Relaxed structures: Al2O3

In Al2O3, one Al atom in 12 (6-fold site) was replaced by P, Ag or Au. All runs used one cell of 30 atoms, in which the atoms and the lattice relaxed.

Al2O3 (C2/m), relaxed in vdW-DF3-opt1 (Quantum ESPRESSO):
{"group": "C2/m", "cell": {"a": 11.824, "b": 2.928, "c": 5.647, "beta": 104.04}, "sites": [["Al", "4i", 0.091, 0, 0.2962], ["Al", "4i", 0.158, 0.5, 0.8171], ["O", "4i", 0.005, 0.5, 0.2434], ["O", "4i", 0.162, 0, 0.6095], ["O", "4i", 0.1732, 0, 0.0655]]}

P substituting for Al (6-fold site) in Al2O3 (C2/m), 1 in 12, relaxed in r2SCAN (VASP):
30
Lattice="-1.3087 -2.9304 5.4838 -4.6793 -1.4704 -5.5426 5.9962 -4.4118 0.0493" pbc="T T T"
Al -0.814 -4.44 -4.64
Al 1.908 -5.876 -3.901
O -0.996 -2.822 -3.326
O 2.308 -5.848 -2.185
O -3.46 -4.378 -2.186
Al -0.688 -5.909 -1.689
Al -0.655 -2.916 -1.548
O 0.298 -7.344 -1.399
O 0.187 -4.424 -1.253
O 0.326 -1.481 -1.328
Al 2.092 -4.431 -1.005
Al -3.842 -2.943 -1.033
O -2.023 -6.171 -0.582
O -2.047 -2.613 -0.557
O 3.996 -4.417 -0.365
O -4.214 -4.391 0.221
O 1.974 -5.854 0.421
O 1.991 -2.954 0.428
Al 3.865 -5.845 0.929
P -1.951 -4.398 1.234
O -0.312 -7.31 1.293
O -0.3 -1.511 1.327
O -0.221 -4.385 1.522
Al 0.693 -5.916 1.655
Al 0.74 -2.888 1.681
O 3.61 -4.406 2.126
O -2.333 -3.065 2.189
O 1.042 -5.931 3.354
Al -1.919 -2.945 3.952
Al 0.87 -4.378 4.52

P substituting for Al (6-fold site) in Al2O3 (C2/m), 1 in 12, relaxed in PBEsol (Quantum ESPRESSO):
30
Lattice="-1.3159 -2.9415 5.4923 -4.687 -1.4756 -5.5467 6.0097 -4.4264 0.046" pbc="T T T"
Al -0.815 -4.452 -4.633
Al 1.917 -5.897 -3.902
O -1.018 -2.841 -3.341
O 2.325 -5.87 -2.181
O -3.458 -4.396 -2.18
Al -0.684 -5.929 -1.687
Al -0.653 -2.926 -1.56
O 0.302 -7.373 -1.396
O 0.195 -4.438 -1.255
O 0.329 -1.482 -1.332
Al 2.101 -4.444 -1.002
Al -3.849 -2.951 -1.031
O -2.023 -6.178 -0.563
O -2.045 -2.637 -0.543
O 4.002 -4.433 -0.364
O -4.201 -4.409 0.238
O 1.98 -5.879 0.416
O 1.996 -2.963 0.422
Al 3.872 -5.87 0.941
P -1.988 -4.413 1.195
O -0.314 -7.339 1.299
O -0.301 -1.515 1.332
O -0.227 -4.4 1.513
Al 0.69 -5.932 1.657
Al 0.738 -2.903 1.685
O 3.607 -4.422 2.13
O -2.362 -3.063 2.18
O 1.052 -5.947 3.363
Al -1.935 -2.956 3.95
Al 0.869 -4.397 4.524

Ag substituting for Al (6-fold site) in Al2O3 (C2/m), 1 in 12, spin-polarized, relaxed in r2SCAN (VASP):
30
Lattice="-1.3548 -2.9554 5.5025 -4.6093 -1.477 -5.5023 5.9616 -4.4289 0.0018" pbc="T T T"
Al -0.773 -4.462 -4.533
Al 1.972 -5.903 -3.873
O -1.158 -3.152 -3.275
O 2.389 -5.887 -2.165
O -3.495 -4.412 -2.117
Al -0.657 -5.919 -1.655
Al -0.65 -2.963 -1.608
O 0.26 -1.47 -1.395
O 0.286 -7.372 -1.334
O 0.238 -4.446 -1.275
Al 2.109 -4.438 -0.986
Al -3.838 -2.93 -1.019
O -2 -6.064 -0.464
O 3.992 -4.434 -0.359
O -1.994 -2.792 -0.433
O -4.124 -4.437 0.299
O 1.988 -5.904 0.356
O 1.985 -2.953 0.355
Al 3.842 -5.876 0.987
Ag -2.112 -4.432 1.005
O -0.273 -7.368 1.328
O -0.257 -1.5 1.336
O -0.076 -4.425 1.426
Al 0.733 -5.946 1.643
Al 0.756 -2.919 1.662
O 3.559 -4.429 2.133
O -2.526 -2.756 2.241
O 1.037 -5.951 3.372
Al -2.013 -2.93 3.913
Al 0.761 -4.448 4.464

Ag substituting for Al (6-fold site) in Al2O3 (C2/m), 1 in 12, spin-polarized, relaxed in PBEsol (Quantum ESPRESSO):
30
Lattice="-1.3591 -2.967 5.5218 -4.6109 -1.4832 -5.5187 5.9672 -4.4464 -0.0015" pbc="T T T"
Al -0.771 -4.478 -4.547
Al 1.98 -5.927 -3.883
O -1.181 -3.163 -3.292
O 2.402 -5.911 -2.168
O -3.484 -4.431 -2.117
Al -0.658 -5.941 -1.664
Al -0.652 -2.976 -1.62
O 0.261 -1.476 -1.403
O 0.287 -7.402 -1.341
O 0.241 -4.463 -1.283
Al 2.114 -4.456 -0.989
Al -3.839 -2.944 -1.019
O -2 -6.086 -0.457
O 3.997 -4.453 -0.359
O -1.993 -2.805 -0.427
O 1.99 -5.927 0.35
O -4.128 -4.455 0.296
O 1.985 -2.965 0.348
Al 3.846 -5.901 0.989
Ag -2.116 -4.45 1.008
O -0.274 -7.396 1.337
O -0.257 -1.507 1.344
O -0.08 -4.442 1.434
Al 0.74 -5.969 1.651
Al 0.763 -2.931 1.671
O 3.55 -4.446 2.135
O -2.552 -2.769 2.244
O 1.048 -5.972 3.388
Al -2.021 -2.943 3.92
Al 0.76 -4.464 4.481

Au substituting for Al (6-fold site) in Al2O3 (C2/m), 1 in 12, relaxed in r2SCAN (VASP):
30
Lattice="-1.4358 -2.9342 5.5839 -4.34 -1.5947 -5.5198 5.7245 -4.4614 -0.1778" pbc="T T T"
Al -0.627 -4.562 -4.729
Al 2.023 -6.073 -4.035
O -0.924 -3.146 -3.435
O 2.398 -6.032 -2.315
O -3.293 -4.528 -2.095
Al -0.697 -6.062 -1.803
Al -0.536 -3 -1.694
O 0.258 -7.532 -1.533
O 0.128 -4.586 -1.354
Al 1.959 -4.561 -1.097
Al -3.685 -3.025 -1.007
O -1.974 -6.369 -0.651
O 3.789 -4.494 -0.479
O -1.835 -2.925 -0.332
O 1.857 -5.98 0.13
O 1.837 -2.91 0.312
O -3.888 -4.531 0.382
Al 3.614 -5.86 0.877
Au -1.955 -4.491 0.997
O -0.224 -7.492 1.235
O -0.008 -4.54 1.428
O -0.286 -1.521 1.412
Al 0.901 -6.15 1.683
Al 0.729 -2.965 1.689
O 3.337 -4.351 1.982
O 2.752 -6.889 2.202
O 0.586 -6.02 3.42
Al 3.507 -7.306 3.75
O -1.268 -4.324 4.105
Al 0.586 -4.487 4.465

Au substituting for Al (6-fold site) in Al2O3 (C2/m), 1 in 12, relaxed in PBEsol (Quantum ESPRESSO):
30
Lattice="-1.44 -2.9493 5.6091 -4.3327 -1.5956 -5.5358 5.7232 -4.4792 -0.1805" pbc="T T T"
Al -0.62 -4.577 -4.744
Al 2.042 -6.093 -4.038
O -0.933 -3.148 -3.457
O 2.427 -6.05 -2.311
O -3.267 -4.542 -2.09
Al -0.702 -6.085 -1.813
Al -0.526 -3.009 -1.707
O 0.262 -7.562 -1.546
O 0.126 -4.606 -1.359
Al 1.958 -4.571 -1.09
Al -3.675 -3.032 -1.006
O -1.97 -6.397 -0.641
O 3.79 -4.511 -0.474
O -1.822 -2.938 -0.314
O 1.851 -6.006 0.127
O 1.83 -2.928 0.302
O -3.879 -4.549 0.383
Al 3.616 -5.892 0.881
Au -1.955 -4.51 1
O -0.222 -7.525 1.249
O -0.016 -4.558 1.437
O -0.282 -1.525 1.429
Al 0.901 -6.173 1.697
Al 0.736 -2.979 1.702
O 3.311 -4.372 1.982
O 2.73 -6.92 2.208
O 0.566 -6.04 3.441
Al 3.493 -7.338 3.76
O -1.272 -4.337 4.128
Al 0.58 -4.5 4.491

Au substituting for Al (6-fold site) in Al2O3 (C2/m), 1 in 12, relaxed in vdW-DF3-opt1 (Quantum ESPRESSO):
30
Lattice="-1.4414 -2.9587 5.6165 -4.3388 -1.5968 -5.5415 5.7281 -4.4862 -0.1772" pbc="T T T"
Al -0.622 -4.584 -4.745
Al 2.043 -6.103 -4.041
O -0.936 -3.151 -3.458
O 2.429 -6.059 -2.312
O -3.27 -4.55 -2.091
Al -0.706 -6.095 -1.81
Al -0.526 -3.013 -1.706
O 0.259 -7.574 -1.543
O 0.122 -4.614 -1.356
Al 1.956 -4.578 -1.089
Al -3.681 -3.037 -1.005
O -1.976 -6.41 -0.638
O 3.792 -4.518 -0.472
O -1.825 -2.943 -0.312
O 1.853 -6.02 0.13
O 1.831 -2.935 0.304
O -3.883 -4.56 0.385
Al 3.62 -5.903 0.884
Au -1.955 -4.52 1.006
O -0.224 -7.543 1.254
O -0.013 -4.569 1.443
O -0.28 -1.53 1.431
Al 0.902 -6.189 1.702
Al 0.737 -2.987 1.705
O 3.311 -4.381 1.989
O 2.73 -6.931 2.215
O 0.561 -6.055 3.446
Al 3.495 -7.352 3.77
O -1.275 -4.346 4.133
Al 0.58 -4.509 4.496
